Crystal record: HfZr3Mo2Ge4 (Amm2)

This crystal was modelled from Hf2MoGe2 (P4/mbm) by replacing 75% of the Hf by Zr in an ordered pattern.

How was it computed?
r2SCAN: meta-GGA DFT (VASP), gave the structure
PBEsol: plane-wave DFT (GPAW), relaxed for itself
PET-OMat-S: machine-learned potential, relaxed for itself

Computing times, on virtual CPUs of a shared Intel Xeon server
Method | k-points | One run
r2SCAN (VASP) | 5×5×9 | not given
r2SCAN (GPAW) | 5×5×9 | 2.9 min on 8 CPUs
PBEsol (GPAW) | 5×5×9 | 3.9 min on 2 CPUs
v2-sregTM (VASP) | 5×5×9 | not given
PET-OMat-S | n/a | under 1 s on 1 CPU
One run is the wall time to compute the 10-atom cell from scratch, at fixed geometry with those k-points, plus any analysis of its bands, orbitals and charges, which differs between methods.

The density of states is a broadened average over interpolated bands, and can be 20% or more from the value at the Fermi level itself.

Where are the atoms?
The crystal is orthorhombic, Amm2 (No. 38), with a = 3.816 Å, b = 9.641 Å, c = 9.632 Å. Its sites are Ge 4e (1/2, 0.369, 0.499), 2b (1/2, 0, 0.633), 2b (1/2, 0, 0.369); Mo 4e (1/2, 0.251, 0.250); Zr 4d (0, 0.327, 0.000), 2a (0, 0, 0.173); Hf 2a (0, 0, 0.826).

What does the calculation predict?
Method | Formation energy (eV/atom) | Volume per atom (Å³) | Bulk modulus (GPa) | Density of states within 0.4 eV of E_F (states/eV per atom)
r2SCAN | −0.728 | 17.72 | n/a | 0.34
PBEsol | −0.738 | 17.34 | n/a | 0.38
PET-OMat-S | −0.654 | 17.92 | 149 | n/a

It has no band gap in r2SCAN, and the states at the Fermi level are mainly Mo d and Zr d.

What is known of its stability?
At 0 K, PET-OMat-S finds no imaginary vibration in a supercell of 80 atoms.